Relaxed structures: InCu3O2

Films of InCu3O2 with (0001) faces were cut to different thicknesses. Each has the bulk's composition, and bare surfaces. Indices refer to the conventional cell of the ordered crystal (R-3m). The in-plane lattice was held at the bulk's, and all atoms relaxed.

The (0001) surface of InCu3O2 (R-3m), 6.5 Å film, relaxed in PBEsol:
12
Lattice="5.7331 0 0 -2.8665 4.965 0 0 0 17.8151" pbc="T T F"
O 0 3.31 6.89
In 2.867 1.655 7.029
Cu 0 1.697 7.728
Cu -1.397 4.117 7.728
Cu 1.397 4.117 7.728
O 0 0 8.431
O 2.867 1.655 9.384
Cu -1.397 2.503 10.088
Cu 1.397 2.503 10.088
Cu 0 4.923 10.088
In 0 0 10.786
O 0 3.31 10.925

The (0001) surface of InCu3O2 (R-3m), 13.0 Å film, relaxed in PBEsol:
24
Lattice="5.7331 0 0 -2.8665 4.965 0 0 0 24.302" pbc="T T F"
O 0 3.31 6.876
In 2.867 1.655 6.978
Cu 0 1.693 7.7
Cu -1.4 4.119 7.7
Cu 1.4 4.119 7.7
O 0 0 8.382
O 2.867 1.655 9.343
Cu -1.41 2.496 10.076
Cu 1.41 2.496 10.076
Cu 0 4.938 10.076
In 0 0 10.882
O 0 3.31 10.927
O 0 0 13.375
In 0 3.31 13.42
Cu 1.41 0.814 14.226
Cu 4.323 0.814 14.226
Cu 2.867 3.337 14.226
O 2.867 1.655 14.959
O 0 3.31 15.92
Cu 0 1.617 16.602
Cu -1.466 4.156 16.602
Cu 1.466 4.156 16.602
In 2.867 1.655 17.324
O 0 0 17.426
